Computed properties of Cu3AgCl4 (I-42m)

Cu3AgCl4 was derived from Li3AgI4 (I-42m) by replacing I by Cl, then replacing Li by Cu.

Method
Our DFT code relaxed the cell in HSE06, with our DFT code's soft PAW datasets, plane waves to 420 eV, Gaussian smearing of 0.02 eV. That geometry also served for RPA@r2SCAN (VASP). A copy was also relaxed with r2SCAN (our DFT code).

Computing times, on virtual CPUs of a shared Intel Xeon server
Method | k-points | One run
HSE06 (our DFT code) | 6×6×6 | 3.1 min on 6 CPUs
r2SCAN (our DFT code) | 6×6×6 | 2.5 min on 1 CPU
SCAN (VASP) | 6×6×6 | not given
OFR2 (VASP) | 6×6×6 | not given
HISS (our DFT code) | 3×3×3 | 2.5 min on 1 CPU
RPA@r2SCAN (VASP) | n/a | not given
One run is the wall time to compute the 8-atom cell from scratch, at fixed geometry with those k-points, plus any analysis of its bands, orbitals and charges, which differs between methods. Semilocal runs correct the energies, forces and stresses of HISS (our DFT code) for a coarse k-mesh, and a single run's time leaves them out. The RPA's time for a cell covers about twenty starts of its program, on the primitive cell and several k-meshes, which count as one run.

The RPA's numerical error is about 5 meV per atom in a crystal with a clear gap and 15 in one without, or at times three times that, so it doesn't resolve smaller differences.

Properties
Property | HSE06 | r2SCAN | RPA@r2SCAN
Band gap (eV) | 2.19 | 0.76 | n/a
Formation energy (eV/atom) | −0.638 | −0.560 | −0.611
Volume per atom (Å³) | 21.86 | 20.86 | n/a
Harmonic-mean electron mass (m_e) | n/a | 0.269 | n/a
Harmonic-mean hole mass (m_e) | n/a | 1.04 | n/a

In HSE06 the gap is direct. PBEsol in our DFT code disagrees on the harmonic-mean hole mass, giving 0.63 m_e. The hybrid HISS in our DFT code disagrees on the band gap, giving 2.90 eV.

Stability
At 0 K, HSE06 finds no imaginary vibration at the zone centre, though local-orbital PBEsol+D3 in the program SIESTA finds it unstable, with imaginary vibration at the zone centre (down to 36i cm⁻¹).

Structure
The crystal is tetragonal (I-42m). Its primitive cell in POSCAR format:
Cu3AgCl4
1.0
-2.806 2.806 5.5524
2.806 -2.806 5.5524
2.806 2.806 -5.5524
Cu Ag Cl
3 1 4
Direct
0 0 0
0.25 0.75 0.5
0.75 0.25 0.5
0.5 0.5 0
0.9032 0.3648 0
0.6352 0.6352 0.5383
0.3648 0.9032 0
0.0968 0.0968 0.4617

Cu has 4 Cl at 2.36 to 2.37 Å; Ag has 4 Cl at 2.60 Å.